Magnetic moments of Lu12Ni2Sn3 (I4/mmm)

The starting structure is that of Lu12Fe2Pb3 (I4/mmm), with Fe replaced by Ni, and Pb replaced by Sn.

VASP relaxed the atoms and the lattice in PBE, with PBE PAW potentials (Ni_pv, Sn_d, Lu_3), a 520 eV cutoff, Gaussian smearing of 0.1 eV and 4×4×4 k-points along the computed cell's own vectors. The spins are collinear and spin–orbit coupling is left out, so no moment has an orbital part. An atom's moment is the part within a sphere round it, so the atoms' moments needn't add up to the cell's.

Computing times, on virtual CPUs of a shared server
Method | k-points | Work | Runs | Total CPU time
PBE (VASP) | 4×4×4 | 1 cell of 17 atoms, relaxed | 4 | 3.7 h
A total includes any relaxation, mostly from another method's geometry, and further runs for band edges, spin states, other properties or references, whose cells and meshes can differ.

The PBE formation energy is against the pure elements, each relaxed by the same method, and has no fitted corrections. In a test on known compounds, such values lay typically 0.05 eV per atom from measured enthalpies, and over 0.18 in one case of ten. It doesn't show whether the crystal is stable against other compounds.

The crystal is tetragonal (I4/mmm). Its 17-atom cell in POSCAR format:
Lu12Ni2Sn3
1.0
-4.7013 4.7013 4.9124
4.7013 -4.7013 4.9124
4.7013 4.7013 -4.9124
Ni Sn Lu
2 3 12
Direct
0.3612 0.3612 0
0.6388 0.6388 0
0 0 0
0.5 0 0.5
0 0.5 0.5
0.3124 0.3124 0.6247
0.6876 0.6876 0.3753
0.3124 0.6876 0
0.6876 0.3124 0
0.4557 0.2067 0.249
0.5443 0.7933 0.751
0.9577 0.2067 0.751
0.2067 0.9577 0.751
0.0423 0.7933 0.249
0.7933 0.0423 0.249
0.2067 0.4557 0.249
0.7933 0.5443 0.751

Spin moments in μB, in the same order of atoms:
PBE: 0.00 0.00 0.00 0.00 0.00 0.00 0.00 0.00 0.00 0.00 0.00 0.00 0.00 0.00 0.00 0.00 0.00

Property | Method and value
Net spin moment of the 17-atom cell | PBE gives 0.00 μB
Formation energy | PBE gives −0.407 eV/atom
Volume | PBE gives 25.55 Å³ per atom

In PBE the state given has no atom with a moment of 0.1 μB or more, and no gap or one of under 0.1 eV. Its spins started with sizes of 1.5 μB on Ni. The crystal was first relaxed from a start with parallel spins, and one other pattern of signs was then tried at that geometry. That ended with much the same moments as the first. An order that wasn't tried may lie lower. The relaxation kept the symmetry of the atoms and their starting spins. Any distortions of under 0.02 Å were then averaged out.